Relaxed structures: In2Au4BiSb

In In2Au4BiSb, a fraction x of the Au atoms was replaced by Ag. Every composition used one cell of 16 atoms with 8 of these sites, and the atoms and the lattice relaxed.

In4AgAu7Bi2Sb2 (Cm), relaxed in PBEsol (VASP):
{"group": "Cm", "cell": {"a": 10.657, "b": 3.893, "c": 16.784, "beta": 90.04}, "sites": [["Ag", "2a", 0.012, 0, 0.9924], ["Au", "2a", 0.0033, 0, 0.2502], ["Au", "2a", 0.0039, 0, 0.5081], ["Au", "2a", 0.0048, 0, 0.7499], ["Au", "2a", 0.1819, 0, 0.3775], ["Au", "2a", 0.1822, 0, 0.1234], ["Au", "2a", 0.1949, 0, 0.6265], ["Au", "2a", 0.1956, 0, 0.8724], ["Bi", "2a", 0.4506, 0, 0.3784], ["Bi", "2a", 0.4516, 0, 0.1224], ["In", "2a", 0.2357, 0.5, 0.2503], ["In", "2a", 0.2376, 0.5, 0.5013], ["In", "2a", 0.2394, 0.5, 0.7496], ["In", "2a", 0.2422, 0.5, 0.9985], ["Sb", "2a", 0.4542, 0, 0.6286], ["Sb", "2a", 0.4561, 0, 0.8705]]}

In2Ag2Au2BiSb (Amm2), relaxed in PBEsol (VASP):
{"group": "Amm2", "cell": {"a": 17.279, "b": 3.86, "c": 10.458}, "sites": [["Ag", "4c", 0.1224, 0, 0.1909], ["Ag", "4c", 0.372, 0, 0.1768], ["Au", "2a", 0, 0, 0.0116], ["Au", "2b", 0.5, 0, 0.0089], ["Au", "4c", 0.2423, 0, 0.0097], ["Bi", "4c", 0.3717, 0, 0.4501], ["In", "2a", 0, 0, 0.7422], ["In", "2b", 0.5, 0, 0.7355], ["In", "4c", 0.2476, 0, 0.7385], ["Sb", "4c", 0.1214, 0, 0.4579]]}

In4Ag7AuBi2Sb2 (Cm), unstable to distortion according to a learned potential, relaxed in PBEsol (VASP):
{"group": "Cm", "cell": {"a": 10.658, "b": 3.693, "c": 17.707, "beta": 90.02}, "sites": [["Ag", "2a", 0.0112, 0, 0.5065], ["Ag", "2a", 0.0117, 0, 0.7498], ["Ag", "2a", 0.015, 0, 0.9931], ["Ag", "2a", 0.0161, 0, 0.2504], ["Ag", "2a", 0.1753, 0, 0.3792], ["Ag", "2a", 0.1759, 0, 0.1222], ["Ag", "2a", 0.1851, 0, 0.8712], ["Au", "2a", 0.1856, 0, 0.6275], ["Bi", "2a", 0.4475, 0, 0.3777], ["Bi", "2a", 0.4484, 0, 0.1224], ["In", "2a", 0.2412, 0.5, 0.5059], ["In", "2a", 0.2414, 0.5, 0.2505], ["In", "2a", 0.243, 0.5, 0.9968], ["In", "2a", 0.2437, 0.5, 0.7471], ["Sb", "2a", 0.4518, 0, 0.6276], ["Sb", "2a", 0.4531, 0, 0.872]]}

In2Ag4BiSb (Amm2), unstable to distortion according to a learned potential, relaxed in PBEsol (VASP):
{"group": "Amm2", "cell": {"a": 17.959, "b": 3.641, "c": 10.654}, "sites": [["Ag", "2a", 0, 0, 0.0152], ["Ag", "2b", 0.5, 0, 0.0153], ["Ag", "4c", 0.1225, 0, 0.1839], ["Ag", "4c", 0.2435, 0, 0.0143], ["Ag", "4c", 0.3722, 0, 0.1742], ["Bi", "4c", 0.3723, 0, 0.4467], ["In", "2a", 0, 0, 0.746], ["In", "2b", 0.5, 0, 0.7412], ["In", "4c", 0.2473, 0, 0.7427], ["Sb", "4c", 0.1222, 0, 0.4524]]}
